Relaxed structures: CuSn2As3

Films of CuSn2As3 with (010) faces were cut to different thicknesses. Each has the bulk's composition, and bare surfaces. Indices refer to the conventional cell of the ordered crystal (Cc). On the cubic axes of the simpler crystal in which Cu and Sn aren't told apart, (010) is of the type {110}. The in-plane lattice was held at the bulk's, and all atoms relaxed.

CuSn2As3 (Cc), relaxed in PBEsol:
{"group": "Cc", "cell": {"a": 7.196, "b": 12.453, "c": 7.2, "beta": 110.0}, "sites": [["As", "4a", 0.0885, 0.0668, 0.3438], ["As", "4a", 0.1036, 0.2363, 0.8768], ["As", "4a", 0.1489, 0.4168, 0.3761], ["Cu", "4a", 0.4998, 0.4194, 0.4997], ["Sn", "4a", 0.4747, 0.0818, 0.4843], ["Sn", "4a", 0.4933, 0.2554, 0.9851]]}

CuSn2As3 (Cc), relaxed in r2SCAN+D3(BJ):
{"group": "Cc", "cell": {"a": 7.173, "b": 12.421, "c": 7.193, "beta": 109.65}, "sites": [["As", "4a", 0.0905, 0.0683, 0.3447], ["As", "4a", 0.1048, 0.2374, 0.8761], ["As", "4a", 0.1461, 0.4171, 0.3745], ["Cu", "4a", 0.499, 0.4194, 0.4995], ["Sn", "4a", 0.4744, 0.082, 0.485], ["Sn", "4a", 0.494, 0.2552, 0.9861]]}

The (010) surface of CuSn2As3 (Cc), 6.2 Å film, relaxed in r2SCAN:
12
Lattice="7.2318 0.0231 0 -2.4457 6.784 0 0 0 17.5609" pbc="T T F"
As 0.009 2.493 6.449
As 2.539 6.095 6.455
Sn 2.277 3.589 7.106
Cu 6.997 0.292 7.195
As -1.106 5.955 8.528
Sn -0.918 3.282 8.778
Sn 1.475 6.685 8.783
As 3.733 2.574 9.033
Cu 2.159 3.673 10.366
Sn 7.116 0.208 10.455
As 0.146 2.692 11.106
As 2.402 5.896 11.112

The (010) surface of CuSn2As3 (Cc), 6.2 Å film, relaxed in PBEsol:
12
Lattice="7.1996 -0.0024 0 -2.4587 6.763 0 0 0 17.5609" pbc="T T F"
As 0.012 2.48 6.449
As 2.513 6.045 6.448
Cu 6.921 0.298 7.247
Sn 2.242 3.575 7.225
As -1.106 5.92 8.44
Sn -0.904 3.258 8.781
Sn 1.466 6.639 8.779
As 3.724 2.537 9.121
Sn 7.072 0.192 10.336
Cu 2.091 3.681 10.314
As 0.143 2.665 11.113
As 2.382 5.86 11.112

The (010) surface of CuSn2As3 (Cc), 6.2 Å film, relaxed in r2SCAN+D3(BJ):
12
Lattice="7.1918 0.0213 0 -2.4339 6.7489 0 0 0 17.5609" pbc="T T F"
As 0 2.484 6.441
As 2.516 6.069 6.446
Sn 2.276 3.561 7.081
Cu 6.959 0.288 7.192
As -1.105 5.926 8.533
Sn -0.908 3.261 8.778
Sn 1.471 6.646 8.783
As 3.708 2.563 9.027
Cu 2.146 3.652 10.369
Sn 7.089 0.197 10.48
As 0.137 2.683 11.115
As 2.379 5.869 11.12

The (010) surface of CuSn2As3 (Cc), 12.4 Å film, relaxed in r2SCAN:
24
Lattice="7.2318 0.0231 0 -2.4457 6.784 0 0 0 23.7782" pbc="T T F"
As -0.061 2.532 6.497
As 2.499 6.129 6.463
Sn 2.212 3.624 7.066
Cu 6.944 0.33 7.184
As -1.222 6.015 8.621
Sn 1.316 6.785 8.692
Sn -1.012 3.365 8.791
As 3.669 2.629 8.981
As 2.511 5.774 10.846
Sn 0.132 0.119 10.869
Cu 2.437 3.382 10.878
As 0.173 2.727 11.051
As 3.789 2.739 12.727
Sn 3.748 0.131 12.91
Cu -1.179 3.37 12.9
As -1.105 5.762 12.932
As 0.053 2.617 14.798
Sn 2.604 3.377 14.987
Sn -2.3 6.773 15.086
As 2.394 6.027 15.157
Cu 3.328 0.318 16.594
Sn 5.828 3.636 16.713
As 3.555 2.543 17.281
As -1.117 6.117 17.315

The (010) surface of CuSn2As3 (Cc), 12.4 Å film, relaxed in PBEsol:
24
Lattice="7.1996 -0.0024 0 -2.4587 6.763 0 0 0 23.7782" pbc="T T F"
As -0.072 2.512 6.51
As 2.468 6.09 6.47
Sn 2.192 3.599 7.121
Cu 6.894 0.312 7.222
As -1.245 5.998 8.615
Sn 1.293 6.745 8.703
Sn -1.005 3.356 8.803
As 3.649 2.602 9.027
Sn 0.14 0.12 10.868
Cu 2.405 3.364 10.88
As 2.479 5.726 10.85
As 0.16 2.73 11.075
As 3.759 2.728 12.703
Sn 3.74 0.119 12.91
Cu -1.194 3.366 12.898
As -1.121 5.728 12.928
As 0.049 2.603 14.751
Sn 2.595 3.355 14.976
Sn -2.306 6.746 15.075
As 2.355 5.997 15.163
Cu 3.294 0.313 16.556
Sn 5.791 3.598 16.657
As 3.527 2.511 17.268
As -1.132 6.091 17.308

The (010) surface of CuSn2As3 (Cc), 12.4 Å film, relaxed in r2SCAN+D3(BJ):
24
Lattice="7.1918 0.0213 0 -2.4339 6.7489 0 0 0 23.7782" pbc="T T F"
As -0.071 2.523 6.497
As 2.477 6.104 6.462
Sn 2.22 3.592 7.038
Cu 6.904 0.328 7.199
As -1.218 5.983 8.632
Sn 1.311 6.751 8.699
Sn -1.008 3.341 8.796
As 3.637 2.62 8.995
As 2.496 5.742 10.847
Sn 0.137 0.115 10.873
Cu 2.422 3.366 10.89
As 0.17 2.712 11.053
As 3.766 2.723 12.725
Sn 3.732 0.126 12.906
Cu -1.174 3.355 12.888
As -1.1 5.731 12.931
As 0.041 2.609 14.783
Sn 2.588 3.352 14.982
As 2.378 5.993 15.146
Sn -2.285 6.74 15.079
Cu 3.308 0.318 16.579
Sn 5.816 3.602 16.74
As 3.525 2.534 17.281
As -1.119 6.094 17.316

The (010) surface of CuSn2As3 (Cc), 18.7 Å film, relaxed in r2SCAN:
36
Lattice="7.2318 0.0231 0 -2.4457 6.784 0 0 0 29.9955" pbc="T T F"
As -0.076 2.549 6.465
As 2.49 6.142 6.454
Sn 2.195 3.637 7.052
Cu 6.933 0.352 7.173
As -1.244 6.023 8.613
Sn 3.74 0.011 8.679
Sn -1.026 3.37 8.764
As 3.654 2.642 8.969
As 2.488 5.785 10.84
Sn 0.106 0.139 10.856
Cu 2.412 3.389 10.861
As 0.144 2.745 11.028
As 3.775 2.762 12.714
Sn 3.709 0.148 12.892
Cu -1.188 3.38 12.882
As -1.14 5.771 12.934
As -0.036 2.659 14.842
Sn 2.513 3.426 14.918
Sn 0.12 0.022 15.077
As 2.357 6.062 15.153
As 3.699 2.391 17.062
Sn -1.13 3.529 17.103
Cu 1.205 6.784 17.114
As -1.064 6.142 17.281
As 2.537 6.148 18.967
Sn 2.499 3.542 19.14
Cu -2.427 6.769 19.134
As 0.095 2.381 19.156
As -1.184 6.022 21.026
Sn 1.367 6.774 21.231
Sn -1.099 3.392 21.317
As 3.594 2.642 21.383
Cu 2.094 3.732 22.822
Sn 7.034 0.257 22.944
As 0.097 2.739 23.541
As 2.318 5.953 23.53

The (010) surface of CuSn2As3 (Cc), 18.7 Å film, relaxed in PBEsol:
36
Lattice="7.1996 -0.0024 0 -2.4587 6.763 0 0 0 29.9955" pbc="T T F"
As -0.087 2.533 6.496
As 2.466 6.105 6.47
Sn 2.181 3.61 7.112
Cu 6.888 0.336 7.221
As -1.267 6.005 8.618
Sn 1.275 6.749 8.7
Sn -1.017 3.361 8.795
As 3.64 2.61 9.023
Sn 0.114 0.138 10.869
Cu 2.38 3.363 10.866
As 2.458 5.731 10.854
As 0.132 2.748 11.07
As 3.745 2.755 12.696
Sn 3.692 0.137 12.894
Cu -1.203 3.368 12.898
As -1.163 5.735 12.947
As -0.058 2.657 14.835
Sn 2.488 3.407 14.912
Sn 0.118 0.027 15.083
As 2.312 6.038 15.161
As 3.666 2.352 17.048
Sn -1.137 3.52 17.102
Cu 1.167 6.749 17.098
As -1.084 6.138 17.3
As 2.502 6.128 18.925
As 0.088 2.351 19.141
Sn 2.484 3.518 19.126
Cu -2.449 6.746 19.129
As -1.189 5.993 20.972
Sn 1.353 6.742 21.2
Sn -1.095 3.368 21.296
As 3.562 2.622 21.378
Cu 2.059 3.719 22.774
Sn 7.01 0.227 22.883
As 0.096 2.725 23.525
As 2.283 5.914 23.499

The (010) surface of CuSn2As3 (Cc), 18.7 Å film, relaxed in r2SCAN+D3(BJ):
36
Lattice="7.1918 0.0213 0 -2.4339 6.7489 0 0 0 29.9955" pbc="T T F"
As -0.089 2.543 6.487
As 2.47 6.118 6.47
Sn 2.196 3.608 7.048
Cu 6.895 0.352 7.206
As -1.24 5.991 8.641
Sn 3.723 0.012 8.703
Sn -1.024 3.348 8.793
As 3.624 2.632 8.997
Sn 0.109 0.138 10.877
Cu 2.394 3.369 10.886
As 2.475 5.751 10.857
As 0.139 2.732 11.052
As 3.756 2.747 12.722
Sn 3.691 0.146 12.9
Cu -1.182 3.361 12.9
As -1.132 5.738 12.944
As -0.034 2.643 14.845
Sn 2.501 3.404 14.918
Sn 0.122 0.019 15.077
As 2.345 6.028 15.151
As 3.68 2.374 17.051
Sn -1.121 3.51 17.095
Cu 1.197 6.746 17.096
As -1.057 6.111 17.273
As 2.518 6.117 18.944
As 0.096 2.366 19.138
Sn 2.488 3.523 19.118
Cu -2.418 6.733 19.11
As -1.189 5.995 20.999
Sn 1.355 6.733 21.203
Sn -1.089 3.375 21.292
As 3.573 2.627 21.354
Cu 2.082 3.716 22.789
Sn 7.008 0.244 22.947
As 0.091 2.733 23.525
As 2.29 5.928 23.509
